Relaxed structures: ZnGeP2

In ZnGeP2, a fraction x of the Ge atoms was replaced by Pb. Every composition used one cell of 8 atoms with 2 of these sites, and the atoms and the lattice relaxed.

ZnGeP2 (I-42d), relaxed in rev-vdW-DF2+U (VASP):
{"group": "I-42d", "cell": {"a": 5.474, "c": 10.811}, "sites": [["Ge", "4b", 0, 0, 0.5], ["P", "8d", 0.25, 0.75, 0.625], ["Zn", "4a", 0, 0, 0]]}

ZnGeP2 (I-42d), relaxed in PBE0 (our DFT code):
{"group": "I-42d", "cell": {"a": 5.469, "c": 10.736}, "sites": [["Ge", "4b", 0, 0, 0.5], ["P", "8d", 0.2426, 0.75, 0.625], ["Zn", "4a", 0, 0, 0]]}

Zn2PbGeP4 (I-4), relaxed in rev-vdW-DF2+U (VASP):
{"group": "I-4", "cell": {"a": 5.611, "c": 11.27}, "sites": [["Ge", "2b", 0, 0, 0.5], ["P", "8g", 0.2272, 0.2699, 0.3836], ["Pb", "2d", 0, 0.5, 0.75], ["Zn", "2a", 0, 0, 0], ["Zn", "2c", 0, 0.5, 0.25]]}

Zn2PbGeP4 (I-4), relaxed in PBE0 (our DFT code):
{"group": "I-4", "cell": {"a": 5.601, "c": 11.181}, "sites": [["Ge", "2b", 0, 0, 0.5], ["P", "8g", 0.2289, 0.2608, 0.383], ["Pb", "2d", 0, 0.5, 0.75], ["Zn", "2a", 0, 0, 0], ["Zn", "2c", 0, 0.5, 0.25]]}

Zn2PbGeP4 (I-4), relaxed in HSE06 (VASP):
{"group": "I-4", "cell": {"a": 5.602, "c": 11.187}, "sites": [["Ge", "2b", 0, 0, 0.5], ["P", "8g", 0.2287, 0.2606, 0.3831], ["Pb", "2d", 0, 0.5, 0.75], ["Zn", "2a", 0, 0, 0], ["Zn", "2c", 0, 0.5, 0.25]]}

Zn2PbGeP4 (I-4), relaxed in LDA (CP2K):
{"group": "I-4", "cell": {"a": 5.502, "c": 11.004}, "sites": [["Ge", "2b", 0, 0, 0.5], ["P", "8g", 0.2301, 0.265, 0.3826], ["Pb", "2d", 0, 0.5, 0.75], ["Zn", "2a", 0, 0, 0], ["Zn", "2c", 0, 0.5, 0.25]]}

ZnPbP2 (I-42d), relaxed in rev-vdW-DF2+U (VASP):
{"group": "I-42d", "cell": {"a": 5.762, "c": 11.681}, "sites": [["P", "8d", 0.2086, 0.75, 0.125], ["Pb", "4b", 0, 0, 0.5], ["Zn", "4a", 0, 0, 0]]}

ZnPbP2 (I-42d), relaxed in PBE0 (our DFT code):
{"group": "I-42d", "cell": {"a": 5.744, "c": 11.587}, "sites": [["P", "8d", 0.2197, 0.75, 0.125], ["Pb", "4b", 0, 0, 0.5], ["Zn", "4a", 0, 0, 0]]}

ZnPbP2 (I-42d), relaxed in HSE06 (VASP):
{"group": "I-42d", "cell": {"a": 5.747, "c": 11.601}, "sites": [["P", "8d", 0.2198, 0.75, 0.125], ["Pb", "4b", 0, 0, 0.5], ["Zn", "4a", 0, 0, 0]]}

ZnPbP2 (I-42d), relaxed in LDA (CP2K):
{"group": "I-42d", "cell": {"a": 5.634, "c": 11.368}, "sites": [["P", "8d", 0.2161, 0.75, 0.125], ["Pb", "4b", 0, 0, 0.5], ["Zn", "4a", 0, 0, 0]]}
